Relaxed structures: Ba2ZrSnO6

Biaxial strain was applied to Ba2ZrSnO6 in the (001) plane. Positive strain is tensile. The atoms and the rest of the lattice relaxed, so that the only stress is the imposed one.

Ba2ZrSnO6 (P4/mmm), relaxed in LDA (GPAW):
{"group": "P4/mmm", "cell": {"a": 4.122, "c": 8.173}, "sites": [["Ba", "2g", 0, 0, 0.2471], ["O", "2e", 0, 0.5, 0.5], ["O", "2f", 0, 0.5, 0], ["O", "2h", 0.5, 0.5, 0.2477], ["Sn", "1c", 0.5, 0.5, 0], ["Zr", "1d", 0.5, 0.5, 0.5]]}

Ba2ZrSnO6 (P4/mmm), -2.4% biaxial strain in the (001) plane, relaxed in PBEsol (VASP):
{"group": "P4/mmm", "cell": {"a": 4.066, "c": 8.379}, "sites": [["Ba", "2g", 0, 0, 0.247], ["O", "2e", 0, 0.5, 0.5], ["O", "2f", 0, 0.5, 0], ["O", "2h", 0.5, 0.5, 0.2479], ["Sn", "1c", 0.5, 0.5, 0], ["Zr", "1d", 0.5, 0.5, 0.5]]}

Ba2ZrSnO6 (P4/mmm), -2.4% biaxial strain in the (001) plane, relaxed in LDA (SIESTA):
{"group": "P4/mmm", "cell": {"a": 4.044, "c": 8.328}, "sites": [["Ba", "2g", 0, 0, 0.2467], ["O", "2e", 0, 0.5, 0.5], ["O", "2f", 0, 0.5, 0], ["O", "2h", 0.5, 0.5, 0.2487], ["Sn", "1c", 0.5, 0.5, 0], ["Zr", "1d", 0.5, 0.5, 0.5]]}

Ba2ZrSnO6 (P4/mmm), -1.2% biaxial strain in the (001) plane, relaxed in PBEsol (VASP):
{"group": "P4/mmm", "cell": {"a": 4.116, "c": 8.318}, "sites": [["Ba", "2g", 0, 0, 0.2469], ["O", "2e", 0, 0.5, 0.5], ["O", "2f", 0, 0.5, 0], ["O", "2h", 0.5, 0.5, 0.2478], ["Sn", "1c", 0.5, 0.5, 0], ["Zr", "1d", 0.5, 0.5, 0.5]]}

Ba2ZrSnO6 (P4/mmm), -1.2% biaxial strain in the (001) plane, relaxed in LDA (SIESTA):
{"group": "P4/mmm", "cell": {"a": 4.094, "c": 8.27}, "sites": [["Ba", "2g", 0, 0, 0.2467], ["O", "2e", 0, 0.5, 0.5], ["O", "2f", 0, 0.5, 0], ["O", "2h", 0.5, 0.5, 0.2486], ["Sn", "1c", 0.5, 0.5, 0], ["Zr", "1d", 0.5, 0.5, 0.5]]}

Ba2ZrSnO6 (P4/mmm), +1.2% biaxial strain in the (001) plane, relaxed in PBEsol (VASP):
{"group": "P4/mmm", "cell": {"a": 4.216, "c": 8.208}, "sites": [["Ba", "2g", 0, 0, 0.2468], ["O", "2e", 0, 0.5, 0.5], ["O", "2f", 0, 0.5, 0], ["O", "2h", 0.5, 0.5, 0.2477], ["Sn", "1c", 0.5, 0.5, 0], ["Zr", "1d", 0.5, 0.5, 0.5]]}

Ba2ZrSnO6 (P4/mmm), +1.2% biaxial strain in the (001) plane, relaxed in LDA (SIESTA):
{"group": "P4/mmm", "cell": {"a": 4.193, "c": 8.17}, "sites": [["Ba", "2g", 0, 0, 0.2466], ["O", "2e", 0, 0.5, 0.5], ["O", "2f", 0, 0.5, 0], ["O", "2h", 0.5, 0.5, 0.2486], ["Sn", "1c", 0.5, 0.5, 0], ["Zr", "1d", 0.5, 0.5, 0.5]]}

Ba2ZrSnO6 (P4/mmm), +2.4% biaxial strain in the (001) plane, relaxed in PBEsol (VASP):
{"group": "P4/mmm", "cell": {"a": 4.266, "c": 8.159}, "sites": [["Ba", "2g", 0, 0, 0.2467], ["O", "2e", 0, 0.5, 0.5], ["O", "2f", 0, 0.5, 0], ["O", "2h", 0.5, 0.5, 0.2477], ["Sn", "1c", 0.5, 0.5, 0], ["Zr", "1d", 0.5, 0.5, 0.5]]}

Ba2ZrSnO6 (P4/mmm), +2.4% biaxial strain in the (001) plane, relaxed in LDA (GPAW):
{"group": "P4/mmm", "cell": {"a": 4.221, "c": 8.069}, "sites": [["Ba", "2g", 0, 0, 0.2469], ["O", "2e", 0, 0.5, 0.5], ["O", "2f", 0, 0.5, 0], ["O", "2h", 0.5, 0.5, 0.2476], ["Sn", "1c", 0.5, 0.5, 0], ["Zr", "1d", 0.5, 0.5, 0.5]]}

Ba2ZrSnO6 (P4/mmm), +2.4% biaxial strain in the (001) plane, other dimensions held, relaxed in PBEsol (VASP):
{"group": "P4/mmm", "cell": {"a": 4.266, "c": 8.26}, "sites": [["Ba", "2g", 0, 0, 0.2466], ["O", "2e", 0, 0.5, 0.5], ["O", "2f", 0, 0.5, 0], ["O", "2h", 0.5, 0.5, 0.2478], ["Sn", "1c", 0.5, 0.5, 0], ["Zr", "1d", 0.5, 0.5, 0.5]]}

Ba2ZrSnO6 (P4/mmm), +2.4% biaxial strain in the (001) plane, other dimensions held, relaxed in LDA (SIESTA):
{"group": "P4/mmm", "cell": {"a": 4.243, "c": 8.218}, "sites": [["Ba", "2g", 0, 0, 0.2463], ["O", "2e", 0, 0.5, 0.5], ["O", "2f", 0, 0.5, 0], ["O", "2h", 0.5, 0.5, 0.2487], ["Sn", "1c", 0.5, 0.5, 0], ["Zr", "1d", 0.5, 0.5, 0.5]]}
